Relaxed structures: CaAg2Ga2

In CaAg2Ga2, one Ga atom in 18 was replaced by Cd or Sn. All runs used one cell of 45 atoms, in which the atoms and the lattice relaxed.

CaAg2Ga2 (I4/mmm), relaxed in r2SCAN:
{"group": "I4/mmm", "cell": {"a": 4.41, "c": 10.541}, "sites": [["Ag", "4d", 0, 0.5, 0.25], ["Ca", "2a", 0, 0, 0], ["Ga", "4e", 0, 0, 0.3832]]}

CaAg2Ga2 (I4/mmm), relaxed in PBEsol:
{"group": "I4/mmm", "cell": {"a": 4.365, "c": 10.489}, "sites": [["Ag", "4d", 0, 0.5, 0.25], ["Ca", "2a", 0, 0, 0], ["Ga", "4e", 0, 0, 0.383]]}

CaAg2Ga2 (I4/mmm), relaxed in HSE06:
{"group": "I4/mmm", "cell": {"a": 4.485, "c": 10.49}, "sites": [["Ag", "4d", 0, 0.5, 0.25], ["Ca", "2a", 0, 0, 0], ["Ga", "4e", 0, 0, 0.3819]]}

Cd substituting for Ga in CaAg2Ga2 (I4/mmm), 1 in 18, relaxed in r2SCAN:
{"group": "I4mm", "cell": {"a": 13.233, "c": 10.632}, "sites": [["Ag", "4b", 0, 0.5, 0.4151], ["Ag", "8d", 0, 0.1681, 0.9154], ["Ag", "8d", 0, 0.1767, 0.4254], ["Ag", "16e", 0.1664, 0.3334, 0.4157], ["Ca", "2a", 0, 0, 0.6653], ["Ca", "8c", 0.1688, 0.1688, 0.1639], ["Ca", "8d", 0, 0.334, 0.6684], ["Cd", "2a", 0, 0, 0.2881], ["Ga", "2a", 0, 0, 0.043], ["Ga", "8c", 0.1666, 0.1666, 0.7835], ["Ga", "8c", 0.1677, 0.1677, 0.5516], ["Ga", "8d", 0, 0.3338, 0.0488], ["Ga", "8d", 0, 0.3343, 0.2799]]}

Cd substituting for Ga in CaAg2Ga2 (I4/mmm), 1 in 18, relaxed in PBEsol:
{"group": "I4mm", "cell": {"a": 13.086, "c": 10.593}, "sites": [["Ag", "4b", 0, 0.5, 0.4155], ["Ag", "8d", 0, 0.1687, 0.9147], ["Ag", "8d", 0, 0.1749, 0.4252], ["Ag", "16e", 0.1663, 0.3336, 0.416], ["Ca", "2a", 0, 0, 0.6657], ["Ca", "8c", 0.1684, 0.1684, 0.1644], ["Ca", "8d", 0, 0.3341, 0.6679], ["Cd", "2a", 0, 0, 0.2839], ["Ga", "2a", 0, 0, 0.0407], ["Ga", "8c", 0.1669, 0.1669, 0.7836], ["Ga", "8c", 0.168, 0.168, 0.5515], ["Ga", "8d", 0, 0.3338, 0.281], ["Ga", "8d", 0, 0.3338, 0.0494]]}

Cd substituting for Ga in CaAg2Ga2 (I4/mmm), 1 in 18, relaxed in HSE06:
{"group": "I4mm", "cell": {"a": 13.519, "c": 10.508}, "sites": [["Ag", "4b", 0, 0.5, 0.4158], ["Ag", "8d", 0, 0.1679, 0.9155], ["Ag", "8d", 0, 0.1779, 0.4254], ["Ag", "16e", 0.1662, 0.3332, 0.4156], ["Ca", "2a", 0, 0, 0.6649], ["Ca", "8c", 0.1689, 0.1689, 0.1643], ["Ca", "8d", 0, 0.3341, 0.6687], ["Cd", "2a", 0, 0, 0.2919], ["Ga", "2a", 0, 0, 0.0416], ["Ga", "8c", 0.1667, 0.1667, 0.7855], ["Ga", "8c", 0.1675, 0.1675, 0.5494], ["Ga", "8d", 0, 0.3337, 0.0464], ["Ga", "8d", 0, 0.3355, 0.2813]]}

Sn substituting for Ga in CaAg2Ga2 (I4/mmm), 1 in 18, relaxed in r2SCAN:
{"group": "I4mm", "cell": {"a": 13.278, "c": 10.581}, "sites": [["Ag", "4b", 0, 0.5, 0.417], ["Ag", "8d", 0, 0.1715, 0.9136], ["Ag", "8d", 0, 0.1744, 0.4225], ["Ag", "16e", 0.1658, 0.3328, 0.4172], ["Ca", "2a", 0, 0, 0.6681], ["Ca", "8c", 0.1674, 0.1674, 0.1648], ["Ca", "8d", 0, 0.3339, 0.6672], ["Ga", "2a", 0, 0, 0.0303], ["Ga", "8c", 0.167, 0.167, 0.5521], ["Ga", "8c", 0.1678, 0.1678, 0.7852], ["Ga", "8d", 0, 0.3344, 0.0496], ["Ga", "8d", 0, 0.3354, 0.2824], ["Sn", "2a", 0, 0, 0.2801]]}

Sn substituting for Ga in CaAg2Ga2 (I4/mmm), 1 in 18, relaxed in PBEsol:
{"group": "I4mm", "cell": {"a": 13.151, "c": 10.518}, "sites": [["Ag", "4b", 0, 0.5, 0.4171], ["Ag", "8d", 0, 0.1715, 0.9138], ["Ag", "8d", 0, 0.1742, 0.4224], ["Ag", "16e", 0.1658, 0.3329, 0.4172], ["Ca", "2a", 0, 0, 0.6679], ["Ca", "8c", 0.1676, 0.1676, 0.1649], ["Ca", "8d", 0, 0.3339, 0.6672], ["Ga", "2a", 0, 0, 0.0306], ["Ga", "8c", 0.1671, 0.1671, 0.5515], ["Ga", "8c", 0.1677, 0.1677, 0.7852], ["Ga", "8d", 0, 0.3345, 0.0495], ["Ga", "8d", 0, 0.3354, 0.2828], ["Sn", "2a", 0, 0, 0.2806]]}

Sn substituting for Ga in CaAg2Ga2 (I4/mmm), 1 in 18, relaxed in HSE06:
{"group": "I4mm", "cell": {"a": 13.522, "c": 10.502}, "sites": [["Ag", "4b", 0, 0.5, 0.4163], ["Ag", "8d", 0, 0.1724, 0.9134], ["Ag", "8d", 0, 0.173, 0.4217], ["Ag", "16e", 0.1651, 0.3324, 0.4178], ["Ca", "2a", 0, 0, 0.6688], ["Ca", "8c", 0.1668, 0.1668, 0.1648], ["Ca", "8d", 0, 0.3342, 0.6673], ["Ga", "2a", 0, 0, 0.0255], ["Ga", "8c", 0.1667, 0.1667, 0.5515], ["Ga", "8c", 0.1684, 0.1684, 0.7875], ["Ga", "8d", 0, 0.3345, 0.2838], ["Ga", "8d", 0, 0.3349, 0.048], ["Sn", "2a", 0, 0, 0.2787]]}
